Tetragonal SrSc2ZrO6 from first principles

SrSc2ZrO6 was modelled from SrSc2TiO6 (P4/mmm; itself made from LaAlO3 by substitution) by replacing Ti by Zr.

How was it computed?
PBEsol: plane-wave DFT (VASP), gave the structure
MACE-MPA-0: machine-learned potential, relaxed for itself
TPSS: meta-GGA DFT (Quantum ESPRESSO), at the PBEsol geometry

Computing times, on virtual CPUs of a shared server
Method | k-points | One run
PBEsol (VASP) | 8×8×4 | not given
TPSS (Quantum ESPRESSO) | 8×8×4 | 5.1 min on 8 CPUs
MACE-MPA-0 | n/a | under 1 s on 1 CPU
One run is the wall time to compute the 10-atom cell from scratch, at fixed geometry with those k-points, plus any analysis of its bands, orbitals and charges, which differs between methods.

A machine-learned potential finds that this structure, once disturbed, distorts and gains at least 430 meV per atom.

What does the calculation predict?
Method | Band gap (eV) | Formation energy (eV/atom) | Volume per atom (Å³) | Harmonic-mean electron mass (m_e)
PBEsol | 1.38 | −2.984 | 12.48 | 0.770
MACE-MPA-0 | n/a | −2.997 | 13.03 | n/a
TPSS | 1.52 | n/a | n/a | n/a

In PBEsol the valence edge is mainly O p; the conduction edge is mainly Zr d.

What is known of its stability?
At 0 K, MACE-MPA-0 finds it unstable, with imaginary vibration at the zone centre (down to 247i cm⁻¹).

Where are the atoms?
The crystal is tetragonal (P4/mmm). Its primitive cell in extended XYZ format, in Å:
10
Lattice="3.9205 0 0 0 3.9205 0 0 0 8.1164" pbc="T T T"
O 1.96 0 5.651
O 0 1.96 5.651
O 0 0 0
O 1.96 0 2.465
O 0 1.96 2.465
O 0 0 4.058
Sc 0 0 6.022
Sc 0 0 2.094
Zr 1.96 1.96 4.058
Sr 1.96 1.96 0

Sr has 4 O at 2.77 Å; Sc has 6 O at 1.96 to 2.09 Å.